Relaxed structures: MgSc2Ga2

The amount of Cd in MgSc2Ga2 was varied, by putting it in place of one Ga atom in cells of 20 and 10 atoms. In each cell the atoms and the lattice relaxed.

MgSc2Ga2 (P4/mbm), relaxed in PBEsol (GPAW):
{"group": "P4/mbm", "cell": {"a": 7.249, "c": 3.704}, "sites": [["Ga", "4g", 0.124, 0.376, 0], ["Mg", "2a", 0, 0, 0], ["Sc", "4h", 0.1749, 0.6749, 0.5]]}

MgSc2Ga2 (P4/mbm), relaxed in r2SCAN (VASP):
{"group": "P4/mbm", "cell": {"a": 7.235, "c": 3.797}, "sites": [["Ga", "4g", 0.1232, 0.3768, 0], ["Mg", "2a", 0, 0, 0], ["Sc", "4h", 0.1753, 0.6753, 0.5]]}

Cd substituting for Ga in MgSc2Ga2 (P4/mbm), 12.5% Cd, relaxed in PBEsol (GPAW):
{"group": "Imm2", "cell": {"a": 7.654, "b": 10.14, "c": 10.214}, "sites": [["Cd", "2a", 0, 0, 0.1206], ["Ga", "2a", 0, 0, 0.3804], ["Ga", "2b", 0, 0.5, 0.624], ["Ga", "2b", 0, 0.5, 0.8767], ["Ga", "4d", 0, 0.1252, 0.7498], ["Ga", "4d", 0, 0.3725, 0.247], ["Mg", "4d", 0, 0.2507, 0.5011], ["Mg", "4d", 0, 0.2515, 0.9986], ["Sc", "4c", 0.2425, 0.5, 0.4153], ["Sc", "4c", 0.2495, 0, 0.5772], ["Sc", "8e", 0.2467, 0.3257, 0.7551]]}

Cd substituting for Ga in MgSc2Ga2 (P4/mbm), 25% Cd, relaxed in PBEsol (GPAW) (doubtful):
10
Lattice="0 0 3.661 7.4085 -0.0845 0 -0.0845 7.4085 0" pbc="T T T"
Ga 4.587 0.903 0
Ga 0.923 2.739 0
Mg 3.663 3.656 0
Cd 6.414 4.572 0
Ga 2.675 6.484 0
Mg -0.079 7.408 0
Sc 2.394 1.268 1.831
Sc 6.141 2.25 1.831
Sc 1.327 4.929 1.831
Sc 4.828 6.158 1.831

Cd substituting for Ga in MgSc2Ga2 (P4/mbm), 25% Cd, relaxed in r2SCAN (VASP) (doubtful: it relaxed to a cell whose proportions differ from the given one's by over 8%):
10
Lattice="0 0 3.9197 7.2579 -0.0702 0 -0.0702 7.2579 0" pbc="T T T"
Mg 0.008 0.021 0
Ga 4.521 0.894 0
Ga 0.932 2.662 0
Mg 3.573 3.586 0
Cd 6.275 4.507 0
Ga 2.629 6.331 0
Sc 2.372 1.222 1.96
Sc 6.029 2.219 1.96
Sc 1.305 4.823 1.96
Sc 4.7 6.081 1.96
